Relaxed structures: TiH2

Films of TiH2 with (111) faces were cut to different thicknesses. Each has the bulk's composition, and bare surfaces. The in-plane lattice was held at the bulk's, and all atoms relaxed.

The (111) surface of TiH2 (Fm-3m), 7.7 Å film, relaxed in PBE (VASP):
9
Lattice="3.1271 0 0 -1.5636 2.7082 0 0 0 19.3832" pbc="T T F"
H 0 0 6.256
Ti 0 1.805 7.093
H 1.564 0.903 7.713
H 0 1.805 9.002
Ti 1.564 0.903 9.692
H 0 0 10.381
H 1.564 0.903 11.67
Ti 0 0 12.29
H 0 1.805 13.127

The (111) surface of TiH2 (Fm-3m), 12.8 Å film, relaxed in PBE (VASP):
15
Lattice="3.1271 0 0 -1.5636 2.7082 0 0 0 24.4898" pbc="T T F"
H 0 0 6.248
Ti 0 1.805 7.088
H 1.564 0.903 7.696
H 0 1.805 8.983
Ti 1.564 0.903 9.672
H 0 0 10.314
H 1.564 0.903 11.594
Ti 0 0 12.245
H 0 1.805 12.896
H 0 0 14.176
Ti 0 1.805 14.818
H 1.564 0.903 15.507
H 0 1.805 16.794
Ti 1.564 0.903 17.402
H 0 0 18.241

The (111) surface of TiH2 (Fm-3m), 17.9 Å film, relaxed in PBE (VASP):
21
Lattice="3.1271 0 0 -1.5636 2.7082 0 0 0 29.5963" pbc="T T F"
H 0 0 6.261
Ti 0 1.805 7.1
H 1.564 0.903 7.707
H 0 1.805 8.993
Ti 1.564 0.903 9.681
H 0 0 10.317
H 1.564 0.903 11.597
Ti 0 0 12.245
H 0 1.805 12.882
H 0 0 14.158
Ti 0 1.805 14.798
H 1.564 0.903 15.438
H 0 1.805 16.715
Ti 1.564 0.903 17.351
H 0 0 18
H 1.564 0.903 19.28
Ti 0 0 19.916
H 0 1.805 20.603
H 0 0 21.89
Ti 0 1.805 22.497
H 1.564 0.903 23.335

The (111) surface of TiH2 (Fm-3m), 23.0 Å film, relaxed in PBE (VASP):
27
Lattice="3.1271 0 0 -1.5636 2.7082 0 0 0 34.7029" pbc="T T F"
H 0 0 6.267
Ti 0 1.805 7.105
H 1.564 0.903 7.712
H 0 1.805 8.999
Ti 1.564 0.903 9.687
H 0 0 10.323
H 1.564 0.903 11.604
Ti 0 0 12.253
H 0 1.805 12.888
H 0 0 14.165
Ti 0 1.805 14.805
H 1.564 0.903 15.439
H 0 1.805 16.716
Ti 1.564 0.903 17.351
H 0 0 17.987
H 1.564 0.903 19.264
Ti 0 0 19.898
H 0 1.805 20.538
H 0 0 21.815
Ti 0 1.805 22.45
H 1.564 0.903 23.099
H 0 1.805 24.38
Ti 1.564 0.903 25.016
H 0 0 25.704
H 1.564 0.903 26.991
Ti 0 0 27.598
H 0 1.805 28.436
